Relaxed structures: Pd5Sn

In Pd5Sn, every Sn atom was replaced by Si, Ge, In or Pb. Each began in the structure of Pd5Sn, and the atoms and the lattice relaxed within its symmetry.

Pd5Sn (R32), relaxed in optB88-vdW (VASP):
{"group": "R32", "cell": {"a": 4.877, "c": 14.001}, "sites": [["Pd", "6c", 0, 0, 0.166], ["Pd", "9d", 0, 0.6678, 0], ["Sn", "3b", 0, 0, 0.5]]}

Pd5Sn (R32), relaxed in SCAN+rVV10 (VASP):
{"group": "R32", "cell": {"a": 4.808, "c": 13.824}, "sites": [["Pd", "6c", 0, 0, 0.166], ["Pd", "9d", 0, 0.6678, 0], ["Sn", "3b", 0, 0, 0.5]]}

Pd5Si (R32), unstable to distortion according to a learned potential, relaxed in PBEsol (our DFT code):
{"group": "R32", "cell": {"a": 4.679, "c": 13.408}, "sites": [["Pd", "6c", 0, 0, 0.1649], ["Pd", "9d", 0, 0.6619, 0], ["Si", "3b", 0, 0, 0.5]]}

Pd5Si (R32), unstable to distortion according to a learned potential, relaxed in SCAN+rVV10 (VASP):
{"group": "R32", "cell": {"a": 4.68, "c": 13.414}, "sites": [["Pd", "6c", 0, 0, 0.1648], ["Pd", "9d", 0, 0.6612, 0], ["Si", "3b", 0, 0, 0.5]]}

Pd5Si (R32), unstable to distortion according to a learned potential, relaxed in r2SCAN+SOC (our DFT code):
{"group": "R32", "cell": {"a": 4.707, "c": 13.511}, "sites": [["Pd", "6c", 0, 0, 0.1646], ["Pd", "9d", 0, 0.6612, 0], ["Si", "3b", 0, 0, 0.5]]}

Pd5Si (R32), unstable to distortion according to a learned potential, relaxed in HSE06 (our DFT code):
{"group": "R32", "cell": {"a": 4.709, "c": 13.472}, "sites": [["Pd", "6c", 0, 0, 0.1643], ["Pd", "9d", 0, 0.6603, 0], ["Si", "3b", 0, 0, 0.5]]}

Pd5Ge (R32), unstable to distortion according to a learned potential, relaxed in PBEsol (our DFT code):
{"group": "R32", "cell": {"a": 4.711, "c": 13.56}, "sites": [["Ge", "3b", 0, 0, 0.5], ["Pd", "6c", 0, 0, 0.1652], ["Pd", "9d", 0, 0.6637, 0]]}

Pd5Ge (R32), unstable to distortion according to a learned potential, relaxed in SCAN+rVV10 (VASP):
{"group": "R32", "cell": {"a": 4.714, "c": 13.601}, "sites": [["Ge", "3b", 0, 0, 0.5], ["Pd", "6c", 0, 0, 0.1651], ["Pd", "9d", 0, 0.6634, 0]]}

Pd5Ge (R32), unstable to distortion according to a learned potential, relaxed in r2SCAN+SOC (our DFT code):
{"group": "R32", "cell": {"a": 4.741, "c": 13.682}, "sites": [["Ge", "3b", 0, 0, 0.5], ["Pd", "6c", 0, 0, 0.1649], ["Pd", "9d", 0, 0.6631, 0]]}

Pd5Ge (R32), unstable to distortion according to a learned potential, relaxed in HSE06 (our DFT code):
{"group": "R32", "cell": {"a": 4.749, "c": 13.617}, "sites": [["Ge", "3b", 0, 0, 0.5], ["Pd", "6c", 0, 0, 0.1645], ["Pd", "9d", 0, 0.6619, 0]]}

Pd5In (R32), relaxed in SCAN+rVV10 (VASP):
{"group": "R32", "cell": {"a": 4.807, "c": 13.821}, "sites": [["In", "3b", 0, 0, 0.5], ["Pd", "6c", 0, 0, 0.1672], ["Pd", "9d", 0, 0.6694, 0]]}

Pd5Pb (R32), relaxed in optB88-vdW (VASP):
{"group": "R32", "cell": {"a": 4.931, "c": 14.179}, "sites": [["Pb", "3b", 0, 0, 0.5], ["Pd", "6c", 0, 0, 0.1665], ["Pd", "9d", 0, 0.6707, 0]]}

Pd5Pb (R32), relaxed in SCAN+rVV10 (VASP):
{"group": "R32", "cell": {"a": 4.855, "c": 14.01}, "sites": [["Pb", "3b", 0, 0, 0.5], ["Pd", "6c", 0, 0, 0.1662], ["Pd", "9d", 0, 0.6704, 0]]}

Pd5Pb (R32), relaxed in r2SCAN+SOC (our DFT code):
{"group": "R32", "cell": {"a": 4.881, "c": 14.079}, "sites": [["Pb", "3b", 0, 0, 0.5], ["Pd", "6c", 0, 0, 0.166], ["Pd", "9d", 0, 0.6698, 0]]}

Pd5Pb (R32), relaxed in HSE06 (our DFT code):
{"group": "R32", "cell": {"a": 4.89, "c": 14.031}, "sites": [["Pb", "3b", 0, 0, 0.5], ["Pd", "6c", 0, 0, 0.1656], ["Pd", "9d", 0, 0.6682, 0]]}

Pd5Ge (R32), held on the lattice of Pd5Sn, relaxed in r2SCAN (our DFT code):
{"group": "R32", "cell": {"a": 4.839, "c": 13.876}, "sites": [["Ge", "3b", 0, 0, 0.5], ["Pd", "6c", 0, 0, 0.1647], ["Pd", "9d", 0, 0.6625, 0]]}

Pd5Ge (R32), held on the lattice of Pd5Sn, relaxed in PBEsol (our DFT code):
{"group": "R32", "cell": {"a": 4.802, "c": 13.779}, "sites": [["Ge", "3b", 0, 0, 0.5], ["Pd", "6c", 0, 0, 0.165], ["Pd", "9d", 0, 0.6635, 0]]}

Pd5Ge (R32), held on the lattice of Pd5Sn, relaxed in SCAN+rVV10 (VASP):
{"group": "R32", "cell": {"a": 4.808, "c": 13.825}, "sites": [["Ge", "3b", 0, 0, 0.5], ["Pd", "6c", 0, 0, 0.1647], ["Pd", "9d", 0, 0.6629, 0]]}

Pd5Ge (R32), held on the lattice of Pd5Sn, relaxed in r2SCAN+SOC (our DFT code):
{"group": "R32", "cell": {"a": 4.836, "c": 13.886}, "sites": [["Ge", "3b", 0, 0, 0.5], ["Pd", "6c", 0, 0, 0.1647], ["Pd", "9d", 0, 0.6626, 0]]}

Pd5Ge (R32), held on the lattice of Pd5Sn, relaxed in HSE06 (our DFT code):
{"group": "R32", "cell": {"a": 4.838, "c": 13.869}, "sites": [["Ge", "3b", 0, 0, 0.5], ["Pd", "6c", 0, 0, 0.1643], ["Pd", "9d", 0, 0.6613, 0]]}
